Relaxed structures: Pd5Ni

In Pd5Ni, one Pd atom in 20 (site 1 of 3) was replaced by Li, Cd or Au. All runs used one cell of 24 atoms, in which the atoms and the lattice relaxed.

Li substituting for Pd (site 1 of 3) in Pd5Ni (P-3m1), 1 in 20, spin-polarized, relaxed in PBE:
{"group": "P3m1", "cell": {"a": 5.515, "c": 13.315}, "sites": [["Li", "1a", 0, 0, 0.3292], ["Ni", "1c", "2/3", "1/3", 0.9991], ["Ni", "3d", 0.1666, 0.3332, 0.0008], ["Pd", "1a", 0, 0, 0.8463], ["Pd", "1b", "1/3", "2/3", 0.1556], ["Pd", "1b", "1/3", "2/3", 0.6739], ["Pd", "1c", "2/3", "1/3", 0.4978], ["Pd", "3d", 0.1663, 0.3326, 0.4981], ["Pd", "3d", 0.3331, 0.1666, 0.1553], ["Pd", "3d", 0.3332, 0.1666, 0.6716], ["Pd", "3d", 0.5, 0.0001, 0.8464], ["Pd", "3d", 0.5001, 0.0001, 0.3272]]}

Cd substituting for Pd (site 1 of 3) in Pd5Ni (P-3m1), 1 in 20, spin-polarized, relaxed in PBE:
{"group": "P3m1", "cell": {"a": 5.553, "c": 13.37}, "sites": [["Cd", "1a", 0, 0, 0.3283], ["Ni", "1c", "2/3", "1/3", 0.9972], ["Ni", "3d", 0.1681, 0.3362, 0.9992], ["Pd", "1a", 0, 0, 0.847], ["Pd", "1b", "1/3", "2/3", 0.1542], ["Pd", "1b", "1/3", "2/3", 0.6752], ["Pd", "1c", "2/3", "1/3", 0.4996], ["Pd", "3d", 0, 0.5, 0.8462], ["Pd", "3d", 0.1677, 0.3355, 0.5021], ["Pd", "3d", 0.3335, 0.1668, 0.6734], ["Pd", "3d", 0.3354, 0.1677, 0.1514], ["Pd", "3d", 0.5, 0.0001, 0.3272]]}

Au substituting for Pd (site 1 of 3) in Pd5Ni (P-3m1), 1 in 20, spin-polarized, relaxed in PBE:
{"group": "P3m1", "cell": {"a": 5.548, "c": 13.356}, "sites": [["Au", "1a", 0, 0, 0.3272], ["Ni", "1c", "2/3", "1/3", 0.9988], ["Ni", "3d", 0.1676, 0.3351, 0.9994], ["Pd", "1a", 0, 0, 0.8467], ["Pd", "1b", "1/3", "2/3", 0.1533], ["Pd", "1b", "1/3", "2/3", 0.6741], ["Pd", "1c", "2/3", "1/3", 0.5005], ["Pd", "3d", 0.1674, 0.3348, 0.5016], ["Pd", "3d", 0.3335, 0.1667, 0.6735], ["Pd", "3d", 0.3348, 0.1674, 0.1519], ["Pd", "3d", 0.5, 0.0001, 0.3272], ["Pd", "3d", 0.5, 0.0001, 0.8463]]}
